Relaxed structures: In4S5Te

In In4S5Te, every S atom was replaced by O or Se. Each began in the structure of In4S5Te, and the atoms and the lattice relaxed within its symmetry.

In4S5Te (C2/m), relaxed in mBEEF (VASP):
{"group": "C2/m", "cell": {"a": 16.411, "b": 3.885, "c": 8.118, "beta": 105.4}, "sites": [["In", "4i", 0.0051, 0.5, 0.2794], ["In", "4i", 0.1862, 0, 0.1372], ["S", "2c", 0, 0, 0.5], ["S", "4i", 0.1625, 0.5, 0.8832], ["S", "4i", 0.1663, 0.5, 0.3343], ["Te", "2a", 0, 0, 0]]}

In4S5Te (C2/m), relaxed in r2SCAN+rVV10 (our DFT code):
{"group": "C2/m", "cell": {"a": 16.24, "b": 3.893, "c": 7.995, "beta": 106.5}, "sites": [["In", "4i", 0.0036, 0.5, 0.2803], ["In", "4i", 0.1895, 0, 0.1524], ["S", "2c", 0, 0, 0.5], ["S", "4i", 0.1623, 0.5, 0.8856], ["S", "4i", 0.1684, 0.5, 0.3492], ["Te", "2a", 0, 0, 0]]}

In4S5Te (C2/m), relaxed in LC-ωPBE+SOC (our DFT code):
{"group": "C2/m", "cell": {"a": 15.889, "b": 3.851, "c": 7.972, "beta": 106.03}, "sites": [["In", "4i", 0.0003, 0.5, 0.7215], ["In", "4i", 0.1896, 0, 0.1561], ["S", "2c", 0, 0, 0.5], ["S", "4i", 0.1629, 0.5, 0.8855], ["S", "4i", 0.1645, 0.5, 0.3415], ["Te", "2a", 0, 0, 0]]}

In4S5Te (C2/m), relaxed in rev-vdW-DF2 (CP2K):
{"group": "C2/m", "cell": {"a": 16.381, "b": 3.951, "c": 8.107, "beta": 107.0}, "sites": [["In", "4i", 0.004, 0.5, 0.2813], ["In", "4i", 0.1913, 0, 0.1586], ["S", "2c", 0, 0, 0.5], ["S", "4i", 0.1624, 0.5, 0.8901], ["S", "4i", 0.1704, 0.5, 0.355], ["Te", "2a", 0, 0, 0]]}

In4O5Te (C2/m), unstable to distortion according to a learned potential, relaxed in PBEsol (our DFT code):
{"group": "C2/m", "cell": {"a": 13.216, "b": 3.525, "c": 7.933, "beta": 112.52}, "sites": [["In", "4i", 0.0128, 0.5, 0.6934], ["In", "4i", 0.2248, 0, 0.3026], ["O", "2c", 0, 0, 0.5], ["O", "4i", 0.1651, 0.5, 0.3936], ["O", "4i", 0.1747, 0.5, 0.8272], ["Te", "2a", 0, 0, 0]]}

In4O5Te (C2/m), unstable to distortion according to a learned potential, relaxed in r2SCAN+rVV10 (our DFT code):
{"group": "C2/m", "cell": {"a": 13.218, "b": 3.52, "c": 7.904, "beta": 112.6}, "sites": [["In", "4i", 0.0125, 0.5, 0.6934], ["In", "4i", 0.2245, 0, 0.3024], ["O", "2c", 0, 0, 0.5], ["O", "4i", 0.1649, 0.5, 0.3937], ["O", "4i", 0.1742, 0.5, 0.8253], ["Te", "2a", 0, 0, 0]]}

In4O5Te (C2/m), unstable to distortion according to a learned potential, relaxed in HSE06 (our DFT code):
{"group": "C2/m", "cell": {"a": 13.249, "b": 3.536, "c": 8.001, "beta": 112.58}, "sites": [["In", "4i", 0.0124, 0.5, 0.692], ["In", "4i", 0.2238, 0, 0.305], ["O", "2c", 0, 0, 0.5], ["O", "4i", 0.1649, 0.5, 0.3919], ["O", "4i", 0.1732, 0.5, 0.8152], ["Te", "2a", 0, 0, 0]]}
